Crystal record: KNaSr2Cl6 (R3)

The starting structure is a calculated one from the Alexandria database (agm004962975).

How was it computed?
HSE06: hybrid DFT (VASP), gave the structure
r2SCAN: meta-GGA DFT (VASP), relaxed for itself
PET-OMAD-S: machine-learned potential, relaxed for itself

Computing times, on virtual CPUs of a shared Intel Xeon server
Method | k-points | One run
HSE06 (VASP) | 2×2×2 | 5.4 min on 2 CPUs
r2SCAN (VASP) | 4×4×4 | 2.6 min on 2 CPUs
OFR2 (VASP) | 4×4×4 | 27 min on 1 CPU
mBJ (VASP) | 4×4×4 | 8.1 min on 1 CPU
LC-ωPBE (VASP) | 2×2×2 | 1.9 min on 6 CPUs
PET-OMAD-S | n/a | under 1 s on 1 CPU
One run is the wall time to compute the 10-atom cell from scratch, at fixed geometry with those k-points, plus any analysis of its bands, orbitals and charges, which differs between methods. Semilocal runs correct the energies, forces and stresses of HSE06 (VASP) and LC-ωPBE (VASP) for a coarse k-mesh, and a single run's time leaves them out.

The HSE06 k-mesh is coarse, which can put its gap about 0.05 eV off.

Where are the atoms?
{"space_group": "R3 (No. 146, hexagonal axes)", "abc_angstrom": [7.451, 7.451, 19.747], "angles": [90, 90, 120], "sites": [["Na", "3a", 0, 0, 0.489], ["Cl", "9b", 0.3553, 0.0266, 0.2177], ["Cl", "9b", 0.0308, 0.6321, 0.0548], ["K", "3a", 0, 0, 0.0004], ["Sr", "3a", 0, 0, 0.2869], ["Sr", "3a", 0, 0, 0.7923]]}

K has 6 Cl at 3.06 to 3.25 Å; Na has 6 Cl at 2.88 to 2.92 Å; Sr has 6 Cl at 2.87 to 2.93 Å.

What is known of its stability?
At 0 K, PBEsol in the program VASP finds no imaginary vibration at the zone centre.

What does the calculation predict?
Property | HSE06 | r2SCAN | PET-OMAD-S
Band gap (eV) | 6.67 | 6.04 | n/a
Formation energy (eV/atom) | −2.363 | −2.526 | −2.262
Volume per atom (Å³) | 31.64 | 31.05 | 30.41
Bulk modulus (GPa) | n/a | n/a | 21
Harmonic-mean electron mass (m_e) | 0.438 | 0.447 | n/a
Shear modulus (GPa) | n/a | n/a | 7

In HSE06 the gap is direct; the valence edge is mainly Cl p. mBJ in the program VASP disagrees on the harmonic-mean electron mass, giving 2.030 m_e. LC-ωPBE typically makes a semiconductor's gap 4.5 eV too wide. The hybrid LC-ωPBE in the program VASP disagrees on the band gap, giving 12.03 eV.